Crystal record: Cs2SrV4O12 (P4/mmm)

The starting structure is Materials Project mp-18160.

VASP relaxed the atoms and the lattice in PBE+U, with PBE PAW potentials (O, V_pv, Sr_sv, Cs_sv), a 520 eV cutoff, Gaussian smearing of 0.05 eV, U = 3.25 eV on V d and 3×3×4 k-points along the computed cell's own vectors. r2SCAN was run once at that geometry, with no U, from the same starting spins. The spins are collinear and spin–orbit coupling is left out, so no moment has an orbital part. An atom's moment is the part within a sphere round it, so the atoms' moments needn't add up to the cell's.

Computing times, on virtual CPUs of a shared server
Method | k-points | Work | Runs | Total CPU time
PBE+U (VASP) | 3×3×4 | 1 cell of 19 atoms, relaxed | 4 | 55 min
r2SCAN (VASP) | 3×3×4 | 1 cell of 19 atoms, fixed geometry | 1 | 37 min
A total includes any relaxation, mostly from another method's geometry, and further runs for band edges, spin states, other properties or references, whose cells and meshes can differ.

The PBE+U formation energy is against the pure elements, each relaxed by the same method but with no U on V. It includes the fitted corrections of Wang et al. (2021) that the Materials Project uses: −0.687 eV for each O and −1.700 eV for each V. In a test on known compounds, such values lay typically 0.05 eV per atom from measured enthalpies, and over 0.18 in one case of ten. It doesn't show whether the crystal is stable against other compounds.

The crystal is tetragonal, P4/mmm (No. 123), with a = 8.065 Å, c = 5.708 Å. These and the sites are of the conventional cell, and the computed one has 19 atoms.

Element | Site | Position | Spin moment in PBE+U (μB) | Spin moment in r2SCAN (μB)
O | 8r | 0.3062, 0.3062, 0.2416 | 0.00 | 0.00
O | 4l | 0, 0.2625, 0 | 0.00 | 0.00
V | 4j | 0.2226, 0.2226, 0 | 0.00 | 0.00
Sr | 1d | 1/2, 1/2, 1/2 | 0.00 | 0.00
Cs | 2e | 0, 1/2, 1/2 | 0.00 | 0.00

Property | Method and value
Net spin moment of the 19-atom cell | PBE+U gives 0.00 μB, r2SCAN gives 0.00 μB
Formation energy | PBE+U gives −2.571 eV/atom
Volume | PBE+U gives 19.54 Å³ per atom

In PBE+U the state given has no atom with a moment of 0.1 μB or more, and a gap at the computed k-points. Its spins started with sizes of 3 μB on V. The crystal was first relaxed from a start with parallel spins, and two other patterns of signs were then tried at that geometry. Both ended with much the same moments as the first. An order that wasn't tried may lie lower. The relaxation kept the symmetry of the atoms and their starting spins. Any distortions of under 0.02 Å were then averaged out.

The measured lattice constant a is 7.9183 Å (Crystallography Open Database entry 1540003, 2003), while PBE+U gives 8.065 Å. The measured lattice constant c is 5.5778 Å (Crystallography Open Database entry 1540003, 2003), while PBE+U gives 5.708 Å.